Relaxed structures: SnGe2SiO8

In SnGe2SiO8, a fraction x of the Ge atoms was replaced by Hf. Every composition used one cell of 12 atoms with 2 of these sites, and the atoms and the lattice relaxed.

SnHf2SiO8 (Pm), unstable to distortion according to a learned potential, relaxed in PBEsol (VASP):
{"group": "Pm", "cell": {"a": 4.63, "b": 3.101, "c": 9.334, "beta": 91.13}, "sites": [["Hf", "1a", 0.0011, 0, 0.001], ["Hf", "1b", 0.4944, 0.5, 0.732], ["O", "1a", 0.2676, 0, 0.6319], ["O", "1a", 0.3102, 0, 0.1633], ["O", "1a", 0.6897, 0, 0.8346], ["O", "1a", 0.7289, 0, 0.3683], ["O", "1b", 0.1775, 0.5, 0.4138], ["O", "1b", 0.1992, 0.5, 0.8995], ["O", "1b", 0.8008, 0.5, 0.1032], ["O", "1b", 0.8209, 0.5, 0.5843], ["Si", "1a", 0.0015, 0, 0.4994], ["Sn", "1b", 0.5083, 0.5, 0.2685]]}
